Relaxed structures: RbGaBr6

In RbGaBr6, every Rb atom was replaced by K or Cs. Each began in the structure of RbGaBr6, and the atoms and the lattice relaxed within its symmetry.

KGaBr6 (P1), relaxed in PBEsol (VASP):
8
Lattice="5.9606 1.8027 1.1494 2.7345 7.5158 0.4862 4.2035 1.2171 8.1356" pbc="T T T"
Br 3.284 4.555 1.494
Br 5.488 7.832 2.564
Ga 2.819 1.761 3.903
Br 5.034 2.355 4.316
Br 7.482 5.48 4.48
Br 7.884 2.636 6.993
K 4.382 1.785 7.973
Br 9.101 6.564 7.986

CsGaBr6 (P1), relaxed in PBEsol (VASP):
8
Lattice="6.3589 1.4132 0.9022 2.51 7.1174 0.3775 4.1484 0.9309 8.0716" pbc="T T T"
Cs 6.468 2.238 1.054
Br 3.144 4.151 1.184
Br 5.745 7.187 2.389
Ga 2.926 1.452 3.863
Br 7.822 4.609 4.006
Br 4.964 2.374 4.507
Br 10.769 8.931 6.939
Br 8.787 5.968 7.571

KGaBr6 (P1), held on the lattice of RbGaBr6, relaxed in r2SCAN (VASP):
8
Lattice="6.0186 1.7502 1.2659 2.6612 7.6396 0.5312 4.3346 1.1732 8.4868" pbc="T T T"
Br 3.352 4.611 1.61
Br 5.483 8.041 2.72
Ga 2.85 1.801 4.059
Br 5.074 2.36 4.487
Br 7.587 5.491 4.816
Br 7.975 2.57 7.244
K 4.399 1.582 8.343
Br 9.288 6.515 8.435

KGaBr6 (P1), held on the lattice of RbGaBr6, relaxed in PBEsol (VASP):
8
Lattice="6.0104 1.6901 1.2069 2.6329 7.471 0.4936 4.2802 1.1186 8.3413" pbc="T T T"
Br 3.277 4.49 1.569
Br 5.473 7.804 2.605
Ga 2.86 1.726 3.983
Br 5.065 2.344 4.413
Br 7.553 5.335 4.66
Br 7.969 2.431 7.1
Br 9.152 6.365 8.236
K 10.33 3.243 9.434
